Relaxed structures: NbRh

Hydrostatic pressure was applied to NbRh. The atoms and the lattice relaxed at each pressure.

NbRh (P2/m), relaxed in optPBE-vdW (VASP):
{"group": "P2/m", "cell": {"a": 4.897, "b": 2.859, "c": 7.062, "beta": 103.97}, "sites": [["Nb", "1a", 0, 0, 0], ["Nb", "2m", 0.253, 0, 0.6652], ["Rh", "1e", 0.5, 0.5, 0], ["Rh", "2n", 0.2556, 0.5, 0.3326]]}

NbRh (P2/m), relaxed in r2SCAN+D3(BJ) (our DFT code):
{"group": "P2/m", "cell": {"a": 4.842, "b": 2.824, "c": 6.986, "beta": 104.09}, "sites": [["Nb", "1a", 0, 0, 0], ["Nb", "2m", 0.2541, 0, 0.6647], ["Rh", "1e", 0.5, 0.5, 0], ["Rh", "2n", 0.2561, 0.5, 0.3322]]}

NbRh (P2/m), at 3 GPa, relaxed in r2SCAN (our DFT code):
{"group": "P2/m", "cell": {"a": 4.845, "b": 2.827, "c": 6.991, "beta": 104.08}, "sites": [["Nb", "1a", 0, 0, 0], ["Nb", "2m", 0.2546, 0, 0.6647], ["Rh", "1e", 0.5, 0.5, 0], ["Rh", "2n", 0.2558, 0.5, 0.3322]]}

NbRh (P2/m), at 3 GPa, relaxed in PBEsol (our DFT code):
{"group": "P2/m", "cell": {"a": 4.812, "b": 2.809, "c": 6.941, "beta": 103.9}, "sites": [["Nb", "1a", 0, 0, 0], ["Nb", "2m", 0.2516, 0, 0.6656], ["Rh", "1e", 0.5, 0.5, 0], ["Rh", "2n", 0.2574, 0.5, 0.333]]}

NbRh (P2/m), at 3 GPa, relaxed in HSE06 (our DFT code):
{"group": "P2/m", "cell": {"a": 4.837, "b": 2.804, "c": 7.005, "beta": 105.05}, "sites": [["Nb", "1a", 0, 0, 0], ["Nb", "2m", 0.256, 0, 0.6607], ["Rh", "1e", 0.5, 0.5, 0], ["Rh", "2n", 0.255, 0.5, 0.3295]]}

NbRh (P2/m), at 6 GPa, relaxed in r2SCAN (our DFT code):
{"group": "P2/m", "cell": {"a": 4.825, "b": 2.815, "c": 6.959, "beta": 103.93}, "sites": [["Nb", "1a", 0, 0, 0], ["Nb", "2m", 0.2537, 0, 0.6654], ["Rh", "1e", 0.5, 0.5, 0], ["Rh", "2n", 0.2563, 0.5, 0.3327]]}

NbRh (P2/m), at 6 GPa, relaxed in PBEsol (our DFT code):
{"group": "P2/m", "cell": {"a": 4.793, "b": 2.798, "c": 6.913, "beta": 103.81}, "sites": [["Nb", "1a", 0, 0, 0], ["Nb", "2m", 0.2509, 0, 0.666], ["Rh", "1e", 0.5, 0.5, 0], ["Rh", "2n", 0.2578, 0.5, 0.3333]]}

NbRh (P2/m), at 6 GPa, relaxed in HSE06 (our DFT code):
{"group": "P2/m", "cell": {"a": 4.818, "b": 2.794, "c": 6.967, "beta": 104.84}, "sites": [["Nb", "1a", 0, 0, 0], ["Nb", "2m", 0.2552, 0, 0.6616], ["Rh", "1e", 0.5, 0.5, 0], ["Rh", "2n", 0.2556, 0.5, 0.3301]]}

NbRh (P2/m), at 9 GPa, relaxed in r2SCAN (our DFT code):
{"group": "P2/m", "cell": {"a": 4.806, "b": 2.805, "c": 6.929, "beta": 103.79}, "sites": [["Nb", "1a", 0, 0, 0], ["Nb", "2m", 0.2531, 0, 0.666], ["Rh", "1e", 0.5, 0.5, 0], ["Rh", "2n", 0.2568, 0.5, 0.3331]]}

NbRh (P2/m), at 9 GPa, relaxed in PBEsol (our DFT code):
{"group": "P2/m", "cell": {"a": 4.775, "b": 2.787, "c": 6.887, "beta": 103.72}, "sites": [["Nb", "1a", 0, 0, 0], ["Nb", "2m", 0.2503, 0, 0.6664], ["Rh", "1e", 0.5, 0.5, 0], ["Rh", "2n", 0.2582, 0.5, 0.3335]]}

NbRh (P2/m), at 9 GPa, relaxed in HSE06 (our DFT code):
{"group": "P2/m", "cell": {"a": 4.797, "b": 2.791, "c": 6.895, "beta": 103.94}, "sites": [["Nb", "1a", 0, 0, 0], ["Nb", "2m", 0.2553, 0, 0.6655], ["Rh", "1e", 0.5, 0.5, 0], ["Rh", "2n", 0.2567, 0.5, 0.3327]]}

NbRh (P2/m), at 12 GPa, relaxed in r2SCAN (our DFT code):
{"group": "P2/m", "cell": {"a": 4.787, "b": 2.794, "c": 6.901, "beta": 103.65}, "sites": [["Nb", "1a", 0, 0, 0], ["Nb", "2m", 0.2524, 0, 0.6666], ["Rh", "1e", 0.5, 0.5, 0], ["Rh", "2n", 0.2572, 0.5, 0.3335]]}

NbRh (P2/m), at 12 GPa, relaxed in PBEsol (our DFT code):
{"group": "P2/m", "cell": {"a": 4.757, "b": 2.777, "c": 6.861, "beta": 103.64}, "sites": [["Nb", "1a", 0, 0, 0], ["Nb", "2m", 0.2497, 0, 0.6668], ["Rh", "1e", 0.5, 0.5, 0], ["Rh", "2n", 0.2586, 0.5, 0.3338]]}

NbRh (P2/m), at 12 GPa, relaxed in optPBE-vdW (VASP):
{"group": "P2/m", "cell": {"a": 4.814, "b": 2.811, "c": 6.94, "beta": 103.58}, "sites": [["Nb", "1a", 0, 0, 0], ["Nb", "2m", 0.2501, 0, 0.667], ["Rh", "1e", 0.5, 0.5, 0], ["Rh", "2n", 0.2576, 0.5, 0.3338]]}

NbRh (P2/m), at 12 GPa, relaxed in r2SCAN+D3(BJ) (our DFT code):
{"group": "P2/m", "cell": {"a": 4.764, "b": 2.782, "c": 6.868, "beta": 103.52}, "sites": [["Nb", "1a", 0, 0, 0], ["Nb", "2m", 0.2516, 0, 0.6672], ["Rh", "1e", 0.5, 0.5, 0], ["Rh", "2n", 0.2577, 0.5, 0.3339]]}

NbRh (P2/m), at 12 GPa, relaxed in HSE06 (our DFT code):
{"group": "P2/m", "cell": {"a": 4.777, "b": 2.783, "c": 6.86, "beta": 103.61}, "sites": [["Nb", "1a", 0, 0, 0], ["Nb", "2m", 0.2548, 0, 0.6668], ["Rh", "1e", 0.5, 0.5, 0], ["Rh", "2n", 0.2571, 0.5, 0.3336]]}
